Relaxed structures: AuCuSn2

In AuCuSn2, every Au atom was replaced by Ni, Pd or Ag. Each began in the structure of AuCuSn2, and the atoms and the lattice relaxed within its symmetry.

PdCuSn2 (P-3m1), relaxed in PBE (VASP):
{"group": "P-3m1", "cell": {"a": 4.144, "c": 5.383}, "sites": [["Cu", "1b", 0, 0, 0.5], ["Pd", "1a", 0, 0, 0], ["Sn", "2d", "1/3", "2/3", 0.2559]]}

NiCuSn2 (P-3m1), held on the lattice of AuCuSn2, relaxed in r2SCAN (our DFT code):
{"group": "P-3m1", "cell": {"a": 4.253, "c": 5.272}, "sites": [["Cu", "1b", 0, 0, 0.5], ["Ni", "1a", 0, 0, 0], ["Sn", "2d", "1/3", "2/3", 0.2219]]}
